Relaxed structures: Sc4Rh2NiGa

In Sc4Rh2NiGa, one Sc atom in 16 (next to 1 Ga, 3 Ni, 4 Rh and 6 Sc) was replaced by Y or Hf. All runs used one cell of 32 atoms, in which the atoms and the lattice relaxed.

Sc4Rh2NiGa (R-3m), relaxed in PBEsol:
{"group": "R-3m", "cell": {"a": 4.534, "c": 22.302}, "sites": [["Ga", "3b", 0, 0, 0.5], ["Ni", "3a", 0, 0, 0], ["Rh", "6c", 0, 0, 0.2501], ["Sc", "6c", 0, 0, 0.1208], ["Sc", "6c", 0, 0, 0.3717]]}

Sc4Rh2NiGa (R-3m), relaxed in r2SCAN+SOC:
{"group": "R-3m", "cell": {"a": 4.569, "c": 22.488}, "sites": [["Ga", "3b", 0, 0, 0.5], ["Ni", "3a", 0, 0, 0], ["Rh", "6c", 0, 0, 0.2503], ["Sc", "6c", 0, 0, 0.1209], ["Sc", "6c", 0, 0, 0.3718]]}

Y substituting for Sc (next to 1 Ga, 3 Ni, 4 Rh and 6 Sc) in Sc4Rh2NiGa (R-3m), 1 in 16, relaxed in r2SCAN:
{"group": "R3m", "cell": {"a": 9.178, "c": 22.579}, "sites": [["Ga", "3a", 0, 0, 0.9963], ["Ga", "9b", 0.0015, 0.5007, 0.0001], ["Ni", "3a", 0, 0, 0.5012], ["Ni", "9b", 0.0107, 0.5053, 0.5006], ["Rh", "3a", 0, 0, 0.2544], ["Rh", "3a", 0, 0, 0.7494], ["Rh", "9b", 0.1667, 0.3334, 0.583], ["Rh", "9b", 0.1707, 0.3413, 0.083], ["Sc", "3a", 0, 0, 0.3793], ["Sc", "3a", 0, 0, 0.6217], ["Sc", "3a", 0, 0, 0.8708], ["Sc", "9b", 0.0015, 0.5007, 0.3782], ["Sc", "9b", 0.1667, 0.3334, 0.9539], ["Sc", "9b", 0.1669, 0.3338, 0.4613], ["Sc", "9b", 0.1693, 0.3386, 0.2059], ["Y", "3a", 0, 0, 0.1289]]}

Y substituting for Sc (next to 1 Ga, 3 Ni, 4 Rh and 6 Sc) in Sc4Rh2NiGa (R-3m), 1 in 16, relaxed in PBEsol:
{"group": "R3m", "cell": {"a": 9.107, "c": 22.387}, "sites": [["Ga", "3a", 0, 0, 0.0033], ["Ga", "9b", 0.1674, 0.3349, 0.3333], ["Ni", "3a", 0, 0, 0.4989], ["Ni", "9b", 0.1721, 0.3442, 0.8327], ["Rh", "3a", 0, 0, 0.2508], ["Rh", "3a", 0, 0, 0.7453], ["Rh", "9b", 0.0075, 0.5037, 0.2507], ["Rh", "9b", 0.1669, 0.3337, 0.0834], ["Sc", "3a", 0, 0, 0.1292], ["Sc", "3a", 0, 0, 0.3784], ["Sc", "3a", 0, 0, 0.6207], ["Sc", "9b", 0.0004, 0.5002, 0.8719], ["Sc", "9b", 0.0049, 0.5025, 0.1276], ["Sc", "9b", 0.1667, 0.3335, 0.7128], ["Sc", "9b", 0.1674, 0.3348, 0.955], ["Y", "3a", 0, 0, 0.8708]]}

Y substituting for Sc (next to 1 Ga, 3 Ni, 4 Rh and 6 Sc) in Sc4Rh2NiGa (R-3m), 1 in 16, relaxed in r2SCAN+SOC:
{"group": "R3m", "cell": {"a": 9.178, "c": 22.577}, "sites": [["Ga", "3a", 0, 0, 0.9963], ["Ga", "9b", 0.0015, 0.5007, 0.0001], ["Ni", "3a", 0, 0, 0.5011], ["Ni", "9b", 0.0107, 0.5053, 0.5007], ["Rh", "3a", 0, 0, 0.2544], ["Rh", "3a", 0, 0, 0.7493], ["Rh", "9b", 0.1667, 0.3334, 0.583], ["Rh", "9b", 0.1706, 0.3413, 0.0829], ["Sc", "3a", 0, 0, 0.3792], ["Sc", "3a", 0, 0, 0.6217], ["Sc", "3a", 0, 0, 0.8708], ["Sc", "9b", 0.0015, 0.5007, 0.3782], ["Sc", "9b", 0.1667, 0.3333, 0.9539], ["Sc", "9b", 0.1669, 0.3338, 0.4613], ["Sc", "9b", 0.1693, 0.3386, 0.2059], ["Y", "3a", 0, 0, 0.1289]]}

Hf substituting for Sc (next to 1 Ga, 3 Ni, 4 Rh and 6 Sc) in Sc4Rh2NiGa (R-3m), 1 in 16, relaxed in r2SCAN:
{"group": "R3m", "cell": {"a": 9.142, "c": 22.525}, "sites": [["Ga", "3a", 0, 0, 0.0003], ["Ga", "9b", 0.1675, 0.3349, 0.3331], ["Hf", "3a", 0, 0, 0.8718], ["Ni", "3a", 0, 0, 0.5005], ["Ni", "9b", 0.0069, 0.5034, 0.5007], ["Rh", "3a", 0, 0, 0.2492], ["Rh", "3a", 0, 0, 0.7523], ["Rh", "9b", 0.0012, 0.5006, 0.7503], ["Rh", "9b", 0.1695, 0.339, 0.5821], ["Sc", "3a", 0, 0, 0.1282], ["Sc", "3a", 0, 0, 0.3787], ["Sc", "3a", 0, 0, 0.6201], ["Sc", "9b", 0.0001, 0.5001, 0.3793], ["Sc", "9b", 0.0009, 0.5004, 0.8716], ["Sc", "9b", 0.0028, 0.5014, 0.1276], ["Sc", "9b", 0.1673, 0.3346, 0.9549]]}

Hf substituting for Sc (next to 1 Ga, 3 Ni, 4 Rh and 6 Sc) in Sc4Rh2NiGa (R-3m), 1 in 16, relaxed in PBEsol:
{"group": "R3m", "cell": {"a": 9.073, "c": 22.337}, "sites": [["Ga", "3a", 0, 0, 0.0005], ["Ga", "9b", 0.1674, 0.3349, 0.3331], ["Hf", "3a", 0, 0, 0.8717], ["Ni", "3a", 0, 0, 0.5005], ["Ni", "9b", 0.0065, 0.5033, 0.5007], ["Rh", "3a", 0, 0, 0.2495], ["Rh", "3a", 0, 0, 0.7518], ["Rh", "9b", 0.0013, 0.5007, 0.75], ["Rh", "9b", 0.1693, 0.3387, 0.5825], ["Sc", "3a", 0, 0, 0.1284], ["Sc", "3a", 0, 0, 0.3788], ["Sc", "3a", 0, 0, 0.62], ["Sc", "9b", 0.0002, 0.5001, 0.3793], ["Sc", "9b", 0.0008, 0.5004, 0.8715], ["Sc", "9b", 0.0029, 0.5015, 0.1277], ["Sc", "9b", 0.1673, 0.3346, 0.9548]]}

Hf substituting for Sc (next to 1 Ga, 3 Ni, 4 Rh and 6 Sc) in Sc4Rh2NiGa (R-3m), 1 in 16, relaxed in r2SCAN+SOC:
{"group": "R3m", "cell": {"a": 9.142, "c": 22.521}, "sites": [["Ga", "3a", 0, 0, 0.9998], ["Ga", "9b", 0.0016, 0.5008, 0.0003], ["Hf", "3a", 0, 0, 0.1282], ["Ni", "3a", 0, 0, 0.4995], ["Ni", "9b", 0.1703, 0.3405, 0.8326], ["Rh", "3a", 0, 0, 0.2477], ["Rh", "3a", 0, 0, 0.7508], ["Rh", "9b", 0.0058, 0.5029, 0.7512], ["Rh", "9b", 0.1673, 0.3345, 0.5831], ["Sc", "3a", 0, 0, 0.3799], ["Sc", "3a", 0, 0, 0.6213], ["Sc", "3a", 0, 0, 0.8718], ["Sc", "9b", 0.0012, 0.5006, 0.3785], ["Sc", "9b", 0.1667, 0.3335, 0.954], ["Sc", "9b", 0.1671, 0.3342, 0.4617], ["Sc", "9b", 0.1681, 0.3361, 0.2057]]}
